BaCaGe4O10 (P1)

This crystal was derived from CaGe2O5 (P-1) by replacing 50% of the Ca by Ba in an ordered pattern.

r2SCAN: meta-GGA DFT, gave the structure
HSE06: hybrid DFT, at the r2SCAN geometry
PBEsol: plane-wave DFT, relaxed for itself

Computing times, on virtual CPUs of a shared Intel Xeon server
Method | k-points | One run
r2SCAN | 5×5×4 | 4.3 min on 1 CPU
PBEsol | 5×5×4 | 3.1 min on 1 CPU
r2SCAN+D3(BJ) | 5×5×4 | 3.9 min on 1 CPU
HSE06 | 3×3×2 | 2.9 min on 1 CPU
HISS | 3×3×2 | 3.2 min on 1 CPU
One run is the wall time to compute the 16-atom cell from scratch, at fixed geometry with those k-points, plus any analysis of its bands, orbitals and charges, which differs between methods.

The crystal is triclinic (P1). Its primitive cell in POSCAR format:
BaCaGe4O10
1.0
5.5827 0.0331 0.0393
-1.6147 5.3918 -0.0397
-1.4508 -2.3684 6.403
O Ba Ca Ge
10 1 1 4
Direct
0.0171 0.9134 0.2347
0.9592 0.0942 0.7667
0.0645 0.6866 0.8649
0.8918 0.2911 0.1024
0.2568 0.3625 0.571
0.7788 0.6435 0.4382
0.307 0.9123 0.5998
0.7264 0.1373 0.4378
0.3803 0.1994 0.0933
0.6121 0.7543 0.9051
0.348 0.677 0.2178
0.6664 0.3249 0.7662
0.9836 0.9905 0.9944
0.0084 0.0109 0.5069
0.3015 0.6843 0.7302
0.6982 0.318 0.2706

Property | Method and value
Band gap (eV) | r2SCAN gives 3.07, HSE06 gives 4.20, PBEsol gives 2.37
Formation energy (eV/atom) | r2SCAN gives −2.219, PBEsol gives −2.114
Volume per atom (Å³) | r2SCAN gives 12.06, PBEsol gives 12.05
Mean static permittivity | r2SCAN gives 12.2, PBEsol gives 13.0
Bulk modulus (GPa) | PBEsol gives 115
Harmonic-mean electron mass (m_e) | r2SCAN gives 0.343, PBEsol gives 0.330

In r2SCAN the valence edge is mainly O p; the conduction edge is mainly Ge s and O s. The hybrid HISS in a DFT program disagrees on the band gap, giving 5.27 eV.

At 0 K, r2SCAN finds no imaginary vibration at the zone centre.